Relaxed structures: C6H8N2O2

In C6H8N2O2, every O atom was replaced by S or Se. Each began in the structure of C6H8N2O2, and the atoms and the lattice relaxed within its symmetry.

C6H8N2O2 (P21/c), relaxed in r2SCAN+D3(BJ)+SOC (our DFT code):
{"group": "P2_1/c", "cell": {"a": 3.921, "b": 8.877, "c": 8.895, "beta": 101.83}, "sites": [["C", "4e", 0.3144, 0.5914, 0.8932], ["C", "4e", 0.3578, 0.1849, 0.9794], ["C", "4e", 0.4332, 0.1522, 0.493], ["H", "4e", 0.0869, 0.1622, 0.9844], ["H", "4e", 0.1566, 0.6616, 0.8064], ["H", "4e", 0.3959, 0.1431, 0.8686], ["H", "4e", 0.4735, 0.6247, 0.4279], ["N", "4e", 0.2434, 0.0585, 0.3849], ["O", "4e", 0.0015, 0.1116, 0.2782]]}

C6H8N2O2 (P21/c), relaxed in PBEsol+D3 (SIESTA):
{"group": "P2_1/c", "cell": {"a": 3.783, "b": 8.818, "c": 8.759, "beta": 101.49}, "sites": [["C", "4e", 0.308, 0.594, 0.8888], ["C", "4e", 0.3468, 0.1796, 0.976], ["C", "4e", 0.4289, 0.1551, 0.4914], ["H", "4e", 0.0569, 0.1574, 0.9825], ["H", "4e", 0.143, 0.6701, 0.7984], ["H", "4e", 0.3855, 0.1367, 0.859], ["H", "4e", 0.4734, 0.6162, 0.4273], ["N", "4e", 0.233, 0.0591, 0.3796], ["O", "4e", 0.0176, 0.6139, 0.2304]]}

C6H8N2Se2 (P21/c), relaxed in r2SCAN+D3(BJ) (our DFT code) (doubtful: the k-mesh, or the interpolation on it, may be too coarse):
{"group": "P2_1/c", "cell": {"a": 3.765, "b": 12.298, "c": 8.952, "beta": 95.05}, "sites": [["C", "4e", 0.3571, 0.2092, 0.3736], ["C", "4e", 0.367, 0.5847, 0.9229], ["C", "4e", 0.4346, 0.0995, 0.4395], ["H", "4e", 0.0767, 0.2299, 0.3793], ["H", "4e", 0.2557, 0.6539, 0.8594], ["H", "4e", 0.4059, 0.2093, 0.2552], ["H", "4e", 0.4847, 0.7273, 0.5676], ["N", "4e", 0.3032, 0.0129, 0.3633], ["Se", "4e", 0.2378, 0.5122, 0.4184]]}

C6H8N2Se2 (P21/c), relaxed in rVV10 (our DFT code) (doubtful: the k-mesh, or the interpolation on it, may be too coarse):
{"group": "P2_1/c", "cell": {"a": 3.822, "b": 12.257, "c": 8.888, "beta": 95.56}, "sites": [["C", "4e", 0.3552, 0.2115, 0.3719], ["C", "4e", 0.366, 0.5858, 0.9222], ["C", "4e", 0.4328, 0.1007, 0.4387], ["H", "4e", 0.0784, 0.2335, 0.379], ["H", "4e", 0.2544, 0.6557, 0.8579], ["H", "4e", 0.3987, 0.2115, 0.2514], ["H", "4e", 0.4831, 0.7248, 0.569], ["N", "4e", 0.3001, 0.0129, 0.3614], ["Se", "4e", 0.237, 0.5132, 0.4151]]}

C6H8N2Se2 (P21/c), relaxed in r2SCAN+D3(BJ)+SOC (our DFT code) (doubtful: the k-mesh, or the interpolation on it, may be too coarse):
{"group": "P2_1/c", "cell": {"a": 3.77, "b": 12.311, "c": 8.944, "beta": 94.99}, "sites": [["C", "4e", 0.3543, 0.2091, 0.3745], ["C", "4e", 0.3664, 0.5845, 0.923], ["C", "4e", 0.4331, 0.0995, 0.44], ["H", "4e", 0.0734, 0.229, 0.3791], ["H", "4e", 0.2547, 0.6536, 0.8595], ["H", "4e", 0.4062, 0.2098, 0.2563], ["H", "4e", 0.4904, 0.7273, 0.5658], ["N", "4e", 0.301, 0.0131, 0.3638], ["Se", "4e", 0.2383, 0.5123, 0.4184]]}

C6H8N2Se2 (P21/c), relaxed in PBEsol+D3 (SIESTA):
{"group": "P2_1/c", "cell": {"a": 3.563, "b": 12.142, "c": 8.8, "beta": 95.05}, "sites": [["C", "4e", 0.3631, 0.5844, 0.9129], ["C", "4e", 0.3752, 0.2185, 0.3786], ["C", "4e", 0.4438, 0.1045, 0.4412], ["H", "4e", 0.0686, 0.2408, 0.3795], ["H", "4e", 0.2452, 0.6543, 0.8399], ["H", "4e", 0.443, 0.2204, 0.256], ["H", "4e", 0.4588, 0.7167, 0.5525], ["N", "4e", 0.3096, 0.0178, 0.3546], ["Se", "4e", 0.2267, 0.5131, 0.403]]}
